Relaxed structures: Fe13Co3

Biaxial strain was applied to Fe13Co3 in the (001) plane. Positive strain is tensile. The atoms and the rest of the lattice relaxed, so that the only stress is the imposed one.

Fe13Co3 (P4/mmm), spin-polarized, relaxed in PBE (Quantum ESPRESSO):
{"group": "P4/mmm", "cell": {"a": 5.703, "c": 5.693}, "sites": [["Co", "1a", 0, 0, 0], ["Co", "1c", 0.5, 0.5, 0], ["Co", "1d", 0.5, 0.5, 0.5], ["Fe", "1b", 0, 0, 0.5], ["Fe", "2e", 0, 0.5, 0.5], ["Fe", "2f", 0, 0.5, 0], ["Fe", "8r", 0.2506, 0.2506, 0.2492]]}

Fe13Co3 (P4/mmm), -3% biaxial strain in the (001) plane, spin-polarized, relaxed in PBE (Quantum ESPRESSO):
{"group": "P4/mmm", "cell": {"a": 5.532, "c": 5.915}, "sites": [["Co", "1a", 0, 0, 0], ["Co", "1c", 0.5, 0.5, 0], ["Co", "1d", 0.5, 0.5, 0.5], ["Fe", "1b", 0, 0, 0.5], ["Fe", "2e", 0, 0.5, 0.5], ["Fe", "2f", 0, 0.5, 0], ["Fe", "8r", 0.2505, 0.2505, 0.249]]}

Fe13Co3 (P4/mmm), -1.5% biaxial strain in the (001) plane, spin-polarized, relaxed in PBE (Quantum ESPRESSO):
{"group": "P4/mmm", "cell": {"a": 5.617, "c": 5.796}, "sites": [["Co", "1a", 0, 0, 0], ["Co", "1c", 0.5, 0.5, 0], ["Co", "1d", 0.5, 0.5, 0.5], ["Fe", "1b", 0, 0, 0.5], ["Fe", "2e", 0, 0.5, 0.5], ["Fe", "2f", 0, 0.5, 0], ["Fe", "8r", 0.2505, 0.2505, 0.2491]]}

Fe13Co3 (P4/mmm), +1.5% biaxial strain in the (001) plane, spin-polarized, relaxed in PBE (Quantum ESPRESSO):
{"group": "P4/mmm", "cell": {"a": 5.788, "c": 5.605}, "sites": [["Co", "1a", 0, 0, 0], ["Co", "1c", 0.5, 0.5, 0], ["Co", "1d", 0.5, 0.5, 0.5], ["Fe", "1b", 0, 0, 0.5], ["Fe", "2e", 0, 0.5, 0.5], ["Fe", "2f", 0, 0.5, 0], ["Fe", "8r", 0.2507, 0.2507, 0.2492]]}

Fe13Co3 (P4/mmm), +3% biaxial strain in the (001) plane, spin-polarized, relaxed in PBE (Quantum ESPRESSO):
{"group": "P4/mmm", "cell": {"a": 5.874, "c": 5.529}, "sites": [["Co", "1a", 0, 0, 0], ["Co", "1c", 0.5, 0.5, 0], ["Co", "1d", 0.5, 0.5, 0.5], ["Fe", "1b", 0, 0, 0.5], ["Fe", "2e", 0, 0.5, 0.5], ["Fe", "2f", 0, 0.5, 0], ["Fe", "8r", 0.2508, 0.2508, 0.2493]]}

Fe13Co3 (P4/mmm), +3% biaxial strain in the (001) plane, spin-polarized, relaxed in r2SCAN (VASP):
{"group": "P4/mmm", "cell": {"a": 5.859, "c": 5.513}, "sites": [["Co", "1a", 0, 0, 0], ["Co", "1c", 0.5, 0.5, 0], ["Co", "1d", 0.5, 0.5, 0.5], ["Fe", "1b", 0, 0, 0.5], ["Fe", "2e", 0, 0.5, 0.5], ["Fe", "2f", 0, 0.5, 0], ["Fe", "8r", 0.2517, 0.2517, 0.2486]]}

Fe13Co3 (P4/mmm), +3% biaxial strain in the (001) plane, other dimensions held, spin-polarized, relaxed in PBE (Quantum ESPRESSO):
{"group": "P4/mmm", "cell": {"a": 5.874, "c": 5.693}, "sites": [["Co", "1a", 0, 0, 0], ["Co", "1c", 0.5, 0.5, 0], ["Co", "1d", 0.5, 0.5, 0.5], ["Fe", "1b", 0, 0, 0.5], ["Fe", "2e", 0, 0.5, 0.5], ["Fe", "2f", 0, 0.5, 0], ["Fe", "8r", 0.2508, 0.2508, 0.2491]]}
